Relaxed structures: La2Pd4Sn3Ge

In La2Pd4Sn3Ge, one Sn atom in 9 (4-fold site) was replaced by Mg or Zn. All runs used one cell of 30 atoms, in which the atoms and the lattice relaxed.

La2Pd4Sn3Ge (C222), relaxed in r2SCAN (doubtful: the k-mesh, or the interpolation on it, may be too coarse):
{"group": "C222", "cell": {"a": 6.455, "b": 6.506, "c": 10.491}, "sites": [["Ge", "2d", 0, 0, 0.5], ["La", "4k", 0.25, 0.25, 0.7451], ["Pd", "2a", 0, 0, 0], ["Pd", "2b", 0, 0.5, 0], ["Pd", "4k", 0.25, 0.25, 0.3799], ["Sn", "2c", 0, 0.5, 0.5], ["Sn", "4k", 0.25, 0.25, 0.129]]}

La2Pd4Sn3Ge (C222), relaxed in PBEsol (doubtful: the k-mesh, or the interpolation on it, may be too coarse):
{"group": "C222", "cell": {"a": 6.401, "b": 6.441, "c": 10.404}, "sites": [["Ge", "2d", 0, 0, 0.5], ["La", "4k", 0.25, 0.25, 0.7452], ["Pd", "2a", 0, 0, 0], ["Pd", "2b", 0, 0.5, 0], ["Pd", "4k", 0.25, 0.25, 0.3798], ["Sn", "2c", 0, 0.5, 0.5], ["Sn", "4k", 0.25, 0.25, 0.13]]}

La2Pd4Sn3Ge (C222), relaxed in HSE06 (doubtful: the k-mesh, or the interpolation on it, may be too coarse):
{"group": "C222", "cell": {"a": 6.45, "b": 6.502, "c": 10.451}, "sites": [["Ge", "2d", 0, 0, 0.5], ["La", "4k", 0.25, 0.25, 0.7451], ["Pd", "2a", 0, 0, 0], ["Pd", "2b", 0, 0.5, 0], ["Pd", "4k", 0.25, 0.25, 0.3803], ["Sn", "2c", 0, 0.5, 0.5], ["Sn", "4k", 0.25, 0.25, 0.1282]]}

La2Pd4Sn3Ge (C222), relaxed in HSEsol (doubtful: the k-mesh, or the interpolation on it, may be too coarse):
{"group": "C222", "cell": {"a": 6.388, "b": 6.442, "c": 10.347}, "sites": [["Ge", "2d", 0, 0, 0.5], ["La", "4k", 0.25, 0.25, 0.745], ["Pd", "2a", 0, 0, 0], ["Pd", "2b", 0, 0.5, 0], ["Pd", "4k", 0.25, 0.25, 0.3806], ["Sn", "2c", 0, 0.5, 0.5], ["Sn", "4k", 0.25, 0.25, 0.1286]]}

Mg substituting for Sn (4-fold site) in La2Pd4Sn3Ge (C222), 1 in 9, relaxed in r2SCAN (doubtful: the k-mesh, or the interpolation on it, may be too coarse):
{"group": "C222", "cell": {"a": 6.46, "b": 19.25, "c": 10.546}, "sites": [["Ge", "2d", 0, 0, 0.5], ["Ge", "4h", 0, 0.3387, 0.5], ["La", "4k", 0.25, 0.25, 0.7423], ["La", "8l", 0.2469, 0.0835, 0.2518], ["Mg", "2c", 0, 0.5, 0.5], ["Pd", "2a", 0, 0, 0], ["Pd", "2b", 0, 0.5, 0], ["Pd", "4g", 0, 0.1674, 0], ["Pd", "4g", 0, 0.3314, 0], ["Pd", "4k", 0.25, 0.25, 0.3848], ["Pd", "8l", 0.2491, 0.4192, 0.6222], ["Sn", "4h", 0, 0.1649, 0.5], ["Sn", "4k", 0.25, 0.25, 0.1342], ["Sn", "8l", 0.2473, 0.4161, 0.8708]]}

Mg substituting for Sn (4-fold site) in La2Pd4Sn3Ge (C222), 1 in 9, relaxed in PBEsol (doubtful: the k-mesh, or the interpolation on it, may be too coarse):
{"group": "C222", "cell": {"a": 6.393, "b": 19.093, "c": 10.458}, "sites": [["Ge", "2d", 0, 0, 0.5], ["Ge", "4h", 0, 0.338, 0.5], ["La", "4k", 0.25, 0.25, 0.7426], ["La", "8l", 0.2468, 0.0835, 0.2517], ["Mg", "2c", 0, 0.5, 0.5], ["Pd", "2a", 0, 0, 0], ["Pd", "2b", 0, 0.5, 0], ["Pd", "4g", 0, 0.1675, 0], ["Pd", "4g", 0, 0.3313, 0], ["Pd", "4k", 0.25, 0.25, 0.3846], ["Pd", "8l", 0.2489, 0.4191, 0.622], ["Sn", "4h", 0, 0.1649, 0.5], ["Sn", "4k", 0.25, 0.25, 0.1354], ["Sn", "8l", 0.2472, 0.416, 0.8698]]}

Mg substituting for Sn (4-fold site) in La2Pd4Sn3Ge (C222), 1 in 9, relaxed in HSE06 (doubtful: the k-mesh, or the interpolation on it, may be too coarse):
{"group": "C222", "cell": {"a": 6.494, "b": 19.306, "c": 10.42}, "sites": [["Ge", "2d", 0, 0, 0.5], ["Ge", "4h", 0, 0.3377, 0.5], ["La", "4k", 0.25, 0.25, 0.7437], ["La", "8l", 0.2459, 0.084, 0.2503], ["Mg", "2c", 0, 0.5, 0.5], ["Pd", "2a", 0, 0, 0], ["Pd", "2b", 0, 0.5, 0], ["Pd", "4g", 0, 0.1673, 0], ["Pd", "4g", 0, 0.3315, 0], ["Pd", "4k", 0.25, 0.25, 0.3864], ["Pd", "8l", 0.2487, 0.419, 0.6204], ["Sn", "4h", 0, 0.165, 0.5], ["Sn", "4k", 0.25, 0.25, 0.1331], ["Sn", "8l", 0.2472, 0.416, 0.8717]]}

Mg substituting for Sn (4-fold site) in La2Pd4Sn3Ge (C222), 1 in 9, relaxed in HSEsol (doubtful: the k-mesh, or the interpolation on it, may be too coarse):
{"group": "C222", "cell": {"a": 6.436, "b": 19.115, "c": 10.317}, "sites": [["Ge", "2d", 0, 0, 0.5], ["Ge", "4h", 0, 0.3377, 0.5], ["La", "4k", 0.25, 0.25, 0.7433], ["La", "8l", 0.2461, 0.0838, 0.2503], ["Mg", "2c", 0, 0.5, 0.5], ["Pd", "2a", 0, 0, 0], ["Pd", "2b", 0, 0.5, 0], ["Pd", "4g", 0, 0.1673, 0], ["Pd", "4g", 0, 0.3314, 0], ["Pd", "4k", 0.25, 0.25, 0.3866], ["Pd", "8l", 0.2489, 0.419, 0.6202], ["Sn", "4h", 0, 0.165, 0.5], ["Sn", "4k", 0.25, 0.25, 0.1334], ["Sn", "8l", 0.2472, 0.4159, 0.8715]]}

Zn substituting for Sn (4-fold site) in La2Pd4Sn3Ge (C222), 1 in 9, relaxed in r2SCAN (doubtful: the k-mesh, or the interpolation on it, may be too coarse):
{"group": "C222", "cell": {"a": 6.474, "b": 19.284, "c": 10.44}, "sites": [["Ge", "2d", 0, 0, 0.5], ["Ge", "4h", 0, 0.3356, 0.5], ["La", "4k", 0.25, 0.25, 0.7443], ["La", "8l", 0.2491, 0.4172, 0.2567], ["Pd", "2a", 0, 0, 0], ["Pd", "2b", 0, 0.5, 0], ["Pd", "4g", 0, 0.1655, 0], ["Pd", "4g", 0, 0.334, 0], ["Pd", "4k", 0.25, 0.25, 0.3822], ["Pd", "8l", 0.2423, 0.4203, 0.6154], ["Sn", "4h", 0, 0.1652, 0.5], ["Sn", "4k", 0.25, 0.25, 0.1297], ["Sn", "8l", 0.2492, 0.417, 0.8677], ["Zn", "2c", 0, 0.5, 0.5]]}

Zn substituting for Sn (4-fold site) in La2Pd4Sn3Ge (C222), 1 in 9, relaxed in PBEsol (doubtful: the k-mesh, or the interpolation on it, may be too coarse):
{"group": "C222", "cell": {"a": 6.404, "b": 19.12, "c": 10.358}, "sites": [["Ge", "2d", 0, 0, 0.5], ["Ge", "4h", 0, 0.3353, 0.5], ["La", "4k", 0.25, 0.25, 0.7445], ["La", "8l", 0.2489, 0.4172, 0.2569], ["Pd", "2a", 0, 0, 0], ["Pd", "2b", 0, 0.5, 0], ["Pd", "4g", 0, 0.1655, 0], ["Pd", "4g", 0, 0.3341, 0], ["Pd", "4k", 0.25, 0.25, 0.382], ["Pd", "8l", 0.2423, 0.4202, 0.6155], ["Sn", "4h", 0, 0.1652, 0.5], ["Sn", "4k", 0.25, 0.25, 0.1308], ["Sn", "8l", 0.2495, 0.417, 0.8665], ["Zn", "2c", 0, 0.5, 0.5]]}

Zn substituting for Sn (4-fold site) in La2Pd4Sn3Ge (C222), 1 in 9, relaxed in HSE06 (doubtful: the k-mesh, or the interpolation on it, may be too coarse):
{"group": "C222", "cell": {"a": 6.51, "b": 19.35, "c": 10.313}, "sites": [["Ge", "2d", 0, 0, 0.5], ["Ge", "4h", 0, 0.3354, 0.5], ["La", "4k", 0.25, 0.25, 0.7454], ["La", "8l", 0.2497, 0.0832, 0.2542], ["Pd", "2a", 0, 0, 0], ["Pd", "2b", 0, 0.5, 0], ["Pd", "4g", 0, 0.1656, 0], ["Pd", "4g", 0, 0.3337, 0], ["Pd", "4k", 0.25, 0.25, 0.384], ["Pd", "8l", 0.2439, 0.4198, 0.6143], ["Sn", "4h", 0, 0.1655, 0.5], ["Sn", "4k", 0.25, 0.25, 0.1288], ["Sn", "8l", 0.249, 0.4169, 0.8692], ["Zn", "2c", 0, 0.5, 0.5]]}

Zn substituting for Sn (4-fold site) in La2Pd4Sn3Ge (C222), 1 in 9, relaxed in HSEsol (doubtful: the k-mesh, or the interpolation on it, may be too coarse):
{"group": "C222", "cell": {"a": 6.444, "b": 19.16, "c": 10.213}, "sites": [["Ge", "2d", 0, 0, 0.5], ["Ge", "4h", 0, 0.3354, 0.5], ["La", "4k", 0.25, 0.25, 0.7452], ["La", "8l", 0.2499, 0.4169, 0.2542], ["Pd", "2a", 0, 0, 0], ["Pd", "2b", 0, 0.5, 0], ["Pd", "4g", 0, 0.1656, 0], ["Pd", "4g", 0, 0.3338, 0], ["Pd", "4k", 0.25, 0.25, 0.3843], ["Pd", "8l", 0.2434, 0.42, 0.6138], ["Sn", "4h", 0, 0.1653, 0.5], ["Sn", "4k", 0.25, 0.25, 0.1292], ["Sn", "8l", 0.2492, 0.4168, 0.8687], ["Zn", "2c", 0, 0.5, 0.5]]}
